Relaxed structures: LaOI

One point defect at a time was put into LaOI: O vacancy; Li interstitial. The perfect cell has 24 atoms. Its lattice was held, and the atoms relaxed.

A neutral O vacancy in LaOI (P4/nmm), 24-atom cell, relaxed in PBEsol (VASP):
{"group": "I-4m2", "cell": {"a": 8.224, "c": 18.395}, "sites": [["I", "8i", 0, 0.2467, 0.1625], ["I", "8i", 0, 0.2473, 0.6655], ["La", "8i", 0, 0.2505, 0.436], ["La", "8i", 0, 0.2564, 0.9332], ["O", "2b", 0, 0, 0.5], ["O", "4f", 0, 0.5, 0.0002], ["O", "8g", 0.2475, 0.2475, 0]]}

A neutral Li interstitial in LaOI (P4/nmm), 24-atom cell, relaxed in PBEsol (VASP):
{"group": "I-4m2", "cell": {"a": 8.224, "c": 18.395}, "sites": [["I", "8i", 0, 0.2415, 0.3345], ["I", "8i", 0, 0.2507, 0.8345], ["La", "8i", 0, 0.2475, 0.0652], ["La", "8i", 0, 0.2532, 0.5635], ["Li", "2c", 0, 0.5, 0.25], ["O", "2a", 0, 0, 0], ["O", "2b", 0, 0, 0.5], ["O", "4f", 0, 0.5, 0.0028], ["O", "8g", 0.2492, 0.2492, 0]]}
